Relaxed structures: Sc2PdZn6

Films of Sc2PdZn6 were cut with (100) or (110) faces. Each has the bulk's composition, and bare surfaces. Indices refer to the conventional cell of the ordered crystal (C2/m). The in-plane lattice was held at the bulk's, and all atoms relaxed.

Sc2PdZn6 (C2/m), relaxed in PBEsol (Quantum ESPRESSO):
{"group": "C2/m", "cell": {"a": 9.006, "b": 5.542, "c": 5.721, "beta": 95.01}, "sites": [["Pd", "2a", 0, 0, 0], ["Sc", "4i", 0.1649, 0.5, 0.8647], ["Zn", "4i", 0.1648, 0, 0.6796], ["Zn", "8j", 0.0974, 0.2715, 0.3396]]}

The (100) surface of Sc2PdZn6 (C2/m), 9.0 Å film, relaxed in r2SCAN (VASP):
18
Lattice="5.7942 0 0 0 5.62 0 0 0 20.4697" pbc="T T F"
Zn 4.05 2.81 6.598
Sc 5.164 0 6.728
Zn 2.135 1.274 6.976
Zn 2.135 4.346 6.976
Pd 0.286 2.81 8.009
Zn 4.216 1.273 8.964
Zn 4.216 4.347 8.964
Sc 1.272 0 9.43
Zn 2.324 2.81 9.37
Sc 5.701 2.81 11.04
Zn 4.649 0 11.099
Zn 2.756 1.537 11.505
Zn 2.756 4.083 11.505
Pd 0.892 0 12.461
Zn 4.837 1.536 13.493
Zn 4.837 4.084 13.493
Sc 1.808 2.81 13.742
Zn 2.922 0 13.872

The (100) surface of Sc2PdZn6 (C2/m), 9.0 Å film, relaxed in PBEsol (Quantum ESPRESSO):
18
Lattice="5.7214 0 0 0 5.5414 0 0 0 20.4697" pbc="T T F"
Zn 4.043 2.771 6.561
Sc 5.141 0 6.734
Zn 2.14 1.259 6.984
Zn 2.14 4.282 6.984
Pd 0.309 2.771 8.007
Zn 4.176 1.263 8.943
Zn 4.176 4.279 8.943
Sc 1.275 0 9.431
Zn 2.297 2.771 9.414
Sc 5.61 2.771 11.039
Zn 4.587 0 11.056
Zn 2.709 1.508 11.527
Zn 2.709 4.034 11.527
Pd 0.854 0 12.463
Zn 4.745 1.511 13.486
Zn 4.745 4.03 13.486
Sc 1.743 2.771 13.735
Zn 2.842 0 13.909

The (110) surface of Sc2PdZn6 (C2/m), 9.5 Å film, relaxed in r2SCAN (VASP):
18
Lattice="5.7942 -0.041 0 -0.4305 5.2932 0 0 0 21.2097" pbc="T T F"
Sc 1.093 0.205 6.848
Zn 1.897 2.913 6.753
Zn 3.963 1.487 7.156
Zn 3.846 4.319 7.201
Pd -0.095 2.984 8.344
Zn 1.98 1.635 9.031
Zn 1.944 4.394 9.072
Sc 5.264 0.33 9.719
Zn 3.817 2.941 10.026
Zn 2.345 0.482 11.184
Sc 0.898 3.093 11.491
Zn 3.788 4.322 12.138
Zn 4.182 1.788 12.179
Pd 0.463 0.48 12.865
Zn 1.886 4.397 14.009
Zn 2.199 1.936 14.054
Sc 5.069 3.218 14.361
Zn 4.265 0.51 14.457

The (110) surface of Sc2PdZn6 (C2/m), 9.5 Å film, relaxed in PBEsol (Quantum ESPRESSO):
18
Lattice="5.7214 -0.0025 0 -0.39 5.2731 0 0 0 21.2097" pbc="T T F"
Zn 1.873 2.932 6.765
Sc 1.064 0.238 6.88
Zn 3.93 1.533 7.181
Zn 3.806 4.351 7.207
Pd -0.085 3.002 8.366
Zn 1.966 1.649 9.038
Zn 1.935 4.401 9.075
Sc 5.189 0.367 9.728
Zn 3.778 2.966 10.038
Zn 2.33 0.487 11.172
Sc 0.919 3.086 11.482
Zn 3.783 4.325 12.135
Zn 4.142 1.804 12.171
Pd 0.471 0.453 12.843
Zn 2.178 1.92 14.029
Zn 1.912 4.375 14.003
Sc 5.044 3.215 14.329
Zn 4.234 0.521 14.445
